Relaxed structures: MoCoNi3Si7

In MoCoNi3Si7, one Si atom in 21 (site 5 of 7) was replaced by Ge or Sn. All runs used one cell of 36 atoms, in which the atoms and the lattice relaxed.

Ge substituting for Si (site 5 of 7) in MoCoNi3Si7 (R3m), 1 in 21, relaxed in r2SCAN:
36
Lattice="5.6781 -3.2781 0.0001 -5.6781 -3.2781 0.0001 0 2.1859 -12.8859" pbc="T T T"
Ni 0.001 -4.371 -12.87
Ni -1.893 -1.091 -12.871
Ni 1.892 -1.093 -12.871
Si -1.893 -3.278 -12.066
Si 1.893 -3.277 -12.064
Si -0.001 0.001 -12.065
Si 0.006 -4.367 -10.551
Si -1.893 -1.098 -10.551
Si 1.887 -1.089 -10.551
Ni 1.866 -3.294 -9.745
Ni -1.893 -3.246 -9.746
Ni 0.027 -0.015 -9.745
Si -3.785 -2.185 -8.876
Si 0 -2.185 -8.876
Ge 3.785 -2.185 -8.865
Si -1.893 -3.259 -7.344
Si 1.877 -3.287 -7.344
Si 0.016 -0.009 -7.344
Ni -3.785 -2.185 -6.552
Ni 0 -2.185 -6.552
Ni 3.785 -2.185 -6.488
Si 0.007 -4.367 -5.567
Si -1.893 -1.101 -5.567
Si 1.885 -1.088 -5.567
Mo -3.785 -2.185 -3.986
Mo 0 -2.185 -3.986
Mo 3.785 -2.185 -3.972
Co -0.003 -4.372 -3.083
Co -1.893 -1.089 -3.081
Co 1.895 -1.094 -3.083
Si -1.893 -3.275 -2.345
Si 1.89 -3.279 -2.345
Si 0.002 -0.001 -2.345
Si -0.001 -4.371 -0.804
Si -1.893 -1.092 -0.803
Si 1.893 -1.093 -0.804

Ge substituting for Si (site 5 of 7) in MoCoNi3Si7 (R3m), 1 in 21, relaxed in PBEsol (doubtful: it relaxed to a cell whose proportions differ from the given one's by over 8%):
36
Lattice="5.6754 -3.2767 0.0001 -5.6754 -3.2767 0.0001 0 2.1847 -12.8748" pbc="T T T"
Ni -1.892 -1.09 -12.869
Ni 1.892 -1.093 -12.869
Ni 0 2.184 -12.87
Si -1.892 -3.276 -12.058
Si 1.892 -3.276 -12.057
Si 0 0 -12.057
Si 0.004 -4.367 -10.541
Si -1.892 -1.096 -10.541
Si 1.888 -1.09 -10.541
Ni 1.862 -3.294 -9.736
Ni -1.892 -3.243 -9.737
Ni 0.029 -0.017 -9.736
Si -3.784 -2.185 -8.864
Si 0 -2.185 -8.864
Ge 3.784 -2.184 -8.856
Si -1.892 -3.259 -7.326
Si 1.877 -3.286 -7.326
Si 0.015 -0.009 -7.326
Ni -3.784 -2.185 -6.53
Ni 0 -2.185 -6.53
Ni 3.784 -2.184 -6.473
Si 0.004 -4.366 -5.548
Si -1.892 -1.097 -5.548
Si 1.887 -1.09 -5.548
Mo -3.783 -2.184 -3.984
Mo 0 -2.184 -3.984
Mo 3.784 -2.184 -3.971
Co -0.001 -4.369 -3.089
Co -1.892 -1.09 -3.088
Co 1.893 -1.093 -3.089
Si -1.892 -3.274 -2.36
Si 1.89 -3.277 -2.36
Si 0.002 -0.001 -2.36
Si -0.001 -4.369 -0.807
Si -1.892 -1.091 -0.806
Si 1.893 -1.093 -0.807

Sn substituting for Si (site 5 of 7) in MoCoNi3Si7 (R3m), 1 in 21, relaxed in r2SCAN:
36
Lattice="5.7059 -3.2946 0.0002 -5.7059 -3.2946 0.0002 0 2.1971 -12.9621" pbc="T T T"
Si -1.902 -3.286 -12.16
Si 1.895 -3.298 -12.158
Si 0.007 -0.003 -12.158
Si 0.003 -4.391 -10.659
Si -1.902 -1.1 -10.658
Si 1.899 -1.096 -10.659
Ni 1.819 -3.342 -9.837
Ni -1.902 -3.198 -9.84
Ni 0.083 -0.047 -9.837
Si -3.804 -2.196 -8.927
Si 0 -2.196 -8.927
Sn 3.804 -2.195 -8.91
Si 1.842 -3.329 -7.353
Si -1.902 -3.225 -7.353
Si 0.06 -0.034 -7.353
Ni -3.804 -2.196 -6.569
Ni 0 -2.196 -6.569
Ni 3.804 -2.194 -6.438
Si 0.014 -4.384 -5.563
Si -1.902 -1.113 -5.569
Si 1.888 -1.089 -5.563
Mo -3.807 -2.198 -3.993
Mo 0.003 -2.198 -3.993
Mo 3.804 -2.193 -3.971
Co -0.003 -4.395 -3.088
Co -1.902 -1.096 -3.113
Co 1.905 -1.1 -3.088
Si -1.902 -3.287 -2.364
Si 1.902 -3.299 -2.364
Si 0 -0.004 -2.364
Si -0.002 -4.394 -0.811
Si -1.902 -1.097 -0.831
Si 1.904 -1.099 -0.812
Ni -1.902 -3.284 -0.005
Ni 1.909 -3.3 -0.005
Ni -0.007 -0.006 -0.006

Sn substituting for Si (site 5 of 7) in MoCoNi3Si7 (R3m), 1 in 21, relaxed in PBEsol (doubtful: it relaxed to a cell whose proportions differ from the given one's by over 8%):
36
Lattice="5.7009 -3.2915 0.0001 -5.7009 -3.2915 0.0001 0 2.1946 -12.9529" pbc="T T T"
Si -1.9 -3.283 -12.155
Si 1.893 -3.295 -12.153
Si 0.007 -0.004 -12.153
Si 0.001 -4.389 -10.652
Si -1.9 -1.097 -10.652
Si 1.899 -1.097 -10.652
Ni 1.817 -3.34 -9.83
Ni -1.9 -3.196 -9.832
Ni 0.083 -0.048 -9.83
Si -3.8 -2.195 -8.915
Si 0 -2.195 -8.915
Sn 3.801 -2.194 -8.9
Si 1.842 -3.325 -7.336
Si -1.9 -3.224 -7.336
Si 0.058 -0.034 -7.336
Ni -3.801 -2.194 -6.545
Ni 0 -2.194 -6.545
Ni 3.801 -2.193 -6.427
Si -1.9 -1.108 -5.553
Si 0.01 -4.383 -5.548
Si 1.89 -1.091 -5.548
Mo -3.804 -2.196 -3.991
Mo 0.003 -2.196 -3.991
Mo 3.801 -2.191 -3.971
Co -0.001 -4.389 -3.096
Co -1.9 -1.096 -3.119
Co 1.901 -1.098 -3.096
Si -1.9 -3.285 -2.379
Si 1.901 -3.295 -2.379
Si -0.001 -0.003 -2.379
Si -0.002 -4.389 -0.814
Si -1.9 -1.095 -0.833
Si 1.902 -1.098 -0.815
Ni -1.9 -3.281 -0.015
Ni 1.908 -3.297 -0.015
Ni -0.007 -0.005 -0.016
